Relaxed structures: TaWN2

One point defect at a time was put into TaWN2: W-on-Ta antisite; Ta-on-W antisite. The perfect cell has 32 atoms. Its lattice was held, and the atoms relaxed.

A neutral W-on-Ta antisite in TaWN2 (Pmm2), 32-atom cell, relaxed in r2SCAN:
{"group": "Fmm2", "cell": {"a": 11.504, "b": 11.602, "c": 10.034}, "sites": [["N", "8d", 0.1247, 0, 0.8325], ["N", "8d", 0.1259, 0, 0.3325], ["N", "16e", 0.1246, 0.1252, 0.0836], ["N", "16e", 0.1247, 0.2495, 0.3322], ["N", "16e", 0.1252, 0.1244, 0.584], ["Ta", "4a", 0, 0, 0.9997], ["Ta", "8b", 0.25, 0.25, 0.4995], ["Ta", "8c", 0, 0.2487, 0.4995], ["Ta", "8d", 0.2499, 0, 0.4995], ["W", "4a", 0, 0, 0.4979], ["W", "8c", 0, 0.1238, 0.2527], ["W", "8c", 0, 0.1243, 0.7503], ["W", "16e", 0.2498, 0.1246, 0.7509]]}

A neutral W-on-Ta antisite in TaWN2 (Pmm2), 32-atom cell, relaxed in PBEsol:
{"group": "Fmm2", "cell": {"a": 11.448, "b": 11.552, "c": 9.995}, "sites": [["N", "8d", 0.1248, 0, 0.8323], ["N", "8d", 0.1255, 0, 0.3325], ["N", "16e", 0.1246, 0.1251, 0.0839], ["N", "16e", 0.1247, 0.2497, 0.3321], ["N", "16e", 0.1251, 0.1243, 0.5841], ["Ta", "4a", 0, 0, 0.9997], ["Ta", "8b", 0.25, 0.25, 0.4996], ["Ta", "8c", 0, 0.2489, 0.4996], ["Ta", "8d", 0.2499, 0, 0.4996], ["W", "4a", 0, 0, 0.4984], ["W", "8c", 0, 0.1241, 0.2523], ["W", "8c", 0, 0.1243, 0.75], ["W", "16e", 0.2499, 0.1246, 0.7506]]}

A neutral Ta-on-W antisite in TaWN2 (Pmm2), 32-atom cell, relaxed in r2SCAN:
{"group": "Fmm2", "cell": {"a": 11.504, "b": 11.602, "c": 10.034}, "sites": [["N", "8d", 0.1251, 0, 0.2094], ["N", "8d", 0.1254, 0, 0.7086], ["N", "16e", 0.1242, 0.1252, 0.9582], ["N", "16e", 0.1256, 0.2496, 0.7089], ["N", "16e", 0.1261, 0.1254, 0.4569], ["Ta", "4a", 0, 0, 0.8753], ["Ta", "8c", 0, 0.1251, 0.6232], ["Ta", "8c", 0, 0.1256, 0.1261], ["Ta", "16e", 0.2498, 0.1253, 0.1246], ["W", "4a", 0, 0, 0.3758], ["W", "8b", 0.25, 0.25, 0.3754], ["W", "8c", 0, 0.2494, 0.3758], ["W", "8d", 0.2496, 0, 0.3755]]}

A neutral Ta-on-W antisite in TaWN2 (Pmm2), 32-atom cell, relaxed in PBEsol:
{"group": "Fmm2", "cell": {"a": 11.448, "b": 11.552, "c": 9.995}, "sites": [["N", "8d", 0.1251, 0, 0.2095], ["N", "8d", 0.1254, 0, 0.7087], ["N", "16e", 0.1244, 0.1253, 0.9581], ["N", "16e", 0.1256, 0.2495, 0.7092], ["N", "16e", 0.126, 0.1253, 0.4568], ["Ta", "4a", 0, 0, 0.8752], ["Ta", "8c", 0, 0.125, 0.6234], ["Ta", "8c", 0, 0.1256, 0.126], ["Ta", "16e", 0.2498, 0.1253, 0.1246], ["W", "4a", 0, 0, 0.3756], ["W", "8b", 0.25, 0.25, 0.3753], ["W", "8c", 0, 0.2493, 0.3757], ["W", "8d", 0.2497, 0, 0.3753]]}
